Relaxed structures: GeN2

The amount of Mg in GeN2 was varied, by putting it in place of one Ge atom in cells of 48, 24 and 12 atoms. In each cell the atoms and the lattice relaxed.

GeN2 (Pa-3), relaxed in AM05 (VASP):
{"group": "Pa-3", "cell": {"a": 4.704}, "sites": [["Ge", "4a", 0, 0, 0], ["N", "8c", 0.088, 0.588, 0.912]]}

GeN2 (Pa-3), relaxed in B1WC (VASP):
{"group": "Pa-3", "cell": {"a": 4.647}, "sites": [["Ge", "4a", 0, 0, 0], ["N", "8c", 0.0893, 0.5893, 0.9107]]}

Mg substituting for Ge in GeN2 (Pa-3), 6.25% Mg, relaxed in r2SCAN (VASP):
{"group": "R-3", "cell": {"a": 13.3, "c": 8.129}, "sites": [["Ge", "9e", 0, 0.5, 0], ["Ge", "18f", 0.0003, 0.7512, 0.998], ["Ge", "18f", 0.0821, 0.9158, 0.6688], ["Mg", "3a", 0, 0, 0], ["N", "6c", 0, 0, 0.411], ["N", "18f", 0.0002, 0.5001, 0.589], ["N", "18f", 0.0238, 0.1419, 0.1416], ["N", "18f", 0.0254, 0.6386, 0.1362], ["N", "18f", 0.0301, 0.2205, 0.4724], ["N", "18f", 0.0563, 0.8582, 0.1978]]}

Mg substituting for Ge in GeN2 (Pa-3), 6.25% Mg, relaxed in PBEsol (Quantum ESPRESSO):
{"group": "R-3", "cell": {"a": 13.309, "c": 8.133}, "sites": [["Ge", "9e", 0, 0.5, 0], ["Ge", "18f", 0.0003, 0.7512, 0.998], ["Ge", "18f", 0.0821, 0.9158, 0.6687], ["Mg", "3a", 0, 0, 0], ["N", "6c", 0, 0, 0.412], ["N", "18f", 0.0001, 0.5001, 0.588], ["N", "18f", 0.0244, 0.1421, 0.1419], ["N", "18f", 0.0259, 0.6388, 0.1366], ["N", "18f", 0.0297, 0.2207, 0.4727], ["N", "18f", 0.0567, 0.8589, 0.1976]]}

Mg substituting for Ge in GeN2 (Pa-3), 6.25% Mg, relaxed in AM05 (VASP):
{"group": "R-3", "cell": {"a": 13.36, "c": 8.165}, "sites": [["Ge", "9e", 0, 0.5, 0], ["Ge", "18f", 0.0002, 0.7512, 0.9981], ["Ge", "18f", 0.0822, 0.9159, 0.6687], ["Mg", "3a", 0, 0, 0], ["N", "6c", 0, 0, 0.4127], ["N", "18f", 0.0001, 0.5001, 0.5874], ["N", "18f", 0.025, 0.142, 0.1418], ["N", "18f", 0.0263, 0.639, 0.1368], ["N", "18f", 0.0294, 0.2209, 0.4728], ["N", "18f", 0.0569, 0.8593, 0.1973]]}

Mg substituting for Ge in GeN2 (Pa-3), 12.5% Mg, relaxed in r2SCAN (VASP):
{"group": "R-3", "cell": {"a": 6.679, "c": 16.295}, "sites": [["Ge", "3b", 0, 0, 0.5], ["Ge", "9d", 0, 0.5, 0.5], ["Ge", "9e", 0, 0.5, 0], ["Mg", "3a", 0, 0, 0], ["N", "6c", 0, 0, 0.2053], ["N", "6c", 0, 0, 0.2938], ["N", "18f", 0.0472, 0.2842, 0.0708], ["N", "18f", 0.0544, 0.273, 0.5684]]}

Mg substituting for Ge in GeN2 (Pa-3), 12.5% Mg, relaxed in PBEsol (Quantum ESPRESSO):
{"group": "R-3", "cell": {"a": 6.685, "c": 16.302}, "sites": [["Ge", "3b", 0, 0, 0.5], ["Ge", "9d", 0, 0.5, 0.5], ["Ge", "9e", 0, 0.5, 0], ["Mg", "3a", 0, 0, 0], ["N", "6c", 0, 0, 0.2058], ["N", "6c", 0, 0, 0.2933], ["N", "18f", 0.0485, 0.2847, 0.071], ["N", "18f", 0.0554, 0.2734, 0.5685]]}

Mg substituting for Ge in GeN2 (Pa-3), 12.5% Mg, relaxed in AM05 (VASP):
{"group": "R-3", "cell": {"a": 6.709, "c": 16.363}, "sites": [["Ge", "3b", 0, 0, 0.5], ["Ge", "9d", 0, 0.5, 0.5], ["Ge", "9e", 0, 0.5, 0], ["Mg", "3a", 0, 0, 0], ["N", "6c", 0, 0, 0.2061], ["N", "6c", 0, 0, 0.293], ["N", "18f", 0.0489, 0.4318, 0.7376], ["N", "18f", 0.0561, 0.2739, 0.5686]]}

Mg substituting for Ge in GeN2 (Pa-3), 25% Mg, spin-polarized, relaxed in r2SCAN (VASP):
{"group": "R-3", "cell": {"a": 6.728, "c": 8.222}, "sites": [["Ge", "9e", 0, 0.5, 0], ["Mg", "3a", 0, 0, 0], ["N", "6c", 0, 0, 0.4117], ["N", "18f", 0.0483, 0.4354, 0.5246]]}

Mg substituting for Ge in GeN2 (Pa-3), 25% Mg, spin-polarized, relaxed in PBEsol (Quantum ESPRESSO) (doubtful):
{"group": "R-3", "cell": {"a": 6.745, "c": 8.204}, "sites": [["Ge", "9e", 0, 0.5, 0], ["Mg", "3a", 0, 0, 0], ["N", "6c", 0, 0, 0.4129], ["N", "18f", 0.0494, 0.4378, 0.5253]]}

Mg substituting for Ge in GeN2 (Pa-3), 25% Mg, spin-polarized, relaxed in AM05 (VASP) (doubtful):
{"group": "R-3", "cell": {"a": 6.769, "c": 8.228}, "sites": [["Ge", "9e", 0, 0.5, 0], ["Mg", "3a", 0, 0, 0], ["N", "6c", 0, 0, 0.4136], ["N", "18f", 0.0498, 0.4391, 0.5255]]}

Mg substituting for Ge in GeN2 (Pa-3), 25% Mg, spin-polarized, relaxed in B1WC (VASP):
{"group": "R-3", "cell": {"a": 6.685, "c": 8.155}, "sites": [["Ge", "9e", 0, 0.5, 0], ["Mg", "3a", 0, 0, 0], ["N", "6c", 0, 0, 0.4122], ["N", "18f", 0.0472, 0.4346, 0.5241]]}
